Relaxed structures: MnPd7

In MnPd7, one Pd atom in 28 (next to 12 Pd) was replaced by Cu or Ag. All runs used one cell of 32 atoms, in which the atoms and the lattice relaxed.

MnPd7 (Fm-3m), spin-polarized, not the ground state, relaxed in HSE06:
{"group": "Fm-3m", "cell": {"a": 7.835}, "sites": [["Mn", "4a", 0, 0, 0], ["Pd", "4b", 0, 0, 0.5], ["Pd", "24d", 0, 0.25, 0.25]]}

Cu substituting for Pd (next to 12 Pd) in MnPd7 (Fm-3m), 1 in 28, spin-polarized, not the ground state, relaxed in PBEsol:
{"group": "Pm-3m", "cell": {"a": 7.724}, "sites": [["Cu", "1b", 0.5, 0.5, 0.5], ["Mn", "1a", 0, 0, 0], ["Mn", "3c", 0, 0.5, 0.5], ["Pd", "3d", 0, 0, 0.5], ["Pd", "12i", 0, 0.2508, 0.2508], ["Pd", "12j", 0.2521, 0.2521, 0.5]]}

Cu substituting for Pd (next to 12 Pd) in MnPd7 (Fm-3m), 1 in 28, spin-polarized, not the ground state, relaxed in HSE06:
{"group": "Pm-3m", "cell": {"a": 7.824}, "sites": [["Cu", "1b", 0.5, 0.5, 0.5], ["Mn", "1a", 0, 0, 0], ["Mn", "3c", 0, 0.5, 0.5], ["Pd", "3d", 0, 0, 0.5], ["Pd", "12i", 0, 0.2508, 0.2508], ["Pd", "12j", 0.2525, 0.2525, 0.5]]}

Ag substituting for Pd (next to 12 Pd) in MnPd7 (Fm-3m), 1 in 28, spin-polarized, not the ground state, relaxed in PBEsol:
{"group": "Pm-3m", "cell": {"a": 7.752}, "sites": [["Ag", "1b", 0.5, 0.5, 0.5], ["Mn", "1a", 0, 0, 0], ["Mn", "3c", 0, 0.5, 0.5], ["Pd", "3d", 0, 0, 0.5], ["Pd", "12i", 0, 0.2499, 0.2499], ["Pd", "12j", 0.2486, 0.2486, 0.5]]}

Ag substituting for Pd (next to 12 Pd) in MnPd7 (Fm-3m), 1 in 28, spin-polarized, not the ground state, relaxed in HSE06:
{"group": "Pm-3m", "cell": {"a": 7.848}, "sites": [["Ag", "1b", 0.5, 0.5, 0.5], ["Mn", "1a", 0, 0, 0], ["Mn", "3c", 0, 0.5, 0.5], ["Pd", "3d", 0, 0, 0.5], ["Pd", "12i", 0, 0.25, 0.25], ["Pd", "12j", 0.2487, 0.2487, 0.5]]}
